Relaxed structures: Sn9Si

One point defect at a time was put into Sn9Si: Sn vacancy (site 5 of 9); Sn vacancy (site 7 of 9). The perfect cell has 30 atoms. Its lattice was held, and the atoms relaxed.

Sn9Si (Cm), relaxed in PBEsol:
{"group": "Cm", "cell": {"a": 7.875, "b": 4.547, "c": 18.782, "beta": 98.03}, "sites": [["Si", "2a", 0.5, 0.5, 0.0001], ["Sn", "2a", 0.0518, 0.5, 0.6554], ["Sn", "2a", 0.1024, 0.5, 0.8071], ["Sn", "2a", 0.1502, 0, 0.4504], ["Sn", "2a", 0.2006, 0, 0.6022], ["Sn", "2a", 0.2485, 0.5, 0.2454], ["Sn", "2a", 0.2991, 0.5, 0.3972], ["Sn", "2a", 0.3466, 0, 0.0398], ["Sn", "2a", 0.3974, 0, 0.1924], ["Sn", "2a", 0.4535, 0.5, 0.8602]]}

A neutral Sn vacancy (site 5 of 9) in Sn9Si (Cm), 30-atom cell, relaxed in PBEsol:
29
Lattice="-6.8198 3.9374 0 -6.8198 -3.9374 0 -2.2733 1.3125 18.5974" pbc="T T T"
Si -4.547 0.008 0
Si -0.008 -0.003 0
Sn -9.077 -0.009 2.614
Sn -4.545 0.011 2.636
Sn -6.828 3.931 2.636
Sn -11.36 -1.286 3.697
Sn -6.799 -1.325 3.706
Sn -9.113 2.607 3.697
Sn -6.689 -1.388 6.577
Sn -11.356 -1.175 6.562
Sn -9.207 2.547 6.562
Sn -6.811 1.313 7.492
Sn -2.269 1.304 7.492
Sn -11.349 1.303 8.118
Sn -6.82 1.324 10.353
Sn -2.283 1.307 10.353
Sn -4.564 -0.542 10.932
Sn -13.179 0.286 10.932
Sn -9.563 0.271 10.909
Sn -13.629 0.015 13.817
Sn -9.113 0.012 13.805
Sn -4.554 -0.016 13.817
Sn -11.37 -1.306 14.902
Sn -6.826 -1.309 14.915
Sn -9.101 2.625 14.902
Sn -6.834 -1.305 17.812
Sn -9.081 2.632 17.793
Sn -4.546 2.611 17.793
Si -11.359 1.308 18.567

A neutral Sn vacancy (site 7 of 9) in Sn9Si (Cm), 30-atom cell, relaxed in PBEsol:
29
Lattice="-6.8198 3.9374 0 -6.8198 -3.9374 0 -2.2733 1.3125 18.5974" pbc="T T T"
Si -9.088 0.026 0.101
Si -4.521 -0.015 0.108
Si -6.84 3.92 0.101
Sn -9.084 0.121 2.738
Sn -6.92 3.869 2.738
Sn -4.435 -0.064 2.75
Sn -11.359 -1.31 3.695
Sn -6.818 -1.32 3.695
Sn -9.08 2.618 4.263
Sn -11.369 -1.299 6.551
Sn -6.832 -1.317 6.551
Sn -2.293 0.763 7.121
Sn -10.9 1.605 7.121
Sn -7.3 1.59 7.096
Sn -11.355 1.327 10.001
Sn -6.833 1.32 9.986
Sn -2.28 1.296 10.001
Sn -9.094 0.009 11.089
Sn -4.548 0.001 11.11
Sn -6.828 3.934 11.089
Sn -13.624 0.006 13.955
Sn -9.091 -0.017 13.955
Sn -4.561 0.008 13.984
Sn -11.366 -1.302 15.035
Sn -6.828 -1.318 15.035
Sn -9.083 2.619 14.996
Sn -11.364 -1.304 17.921
Sn -6.826 -1.319 17.921
Sn -9.08 2.617 17.899
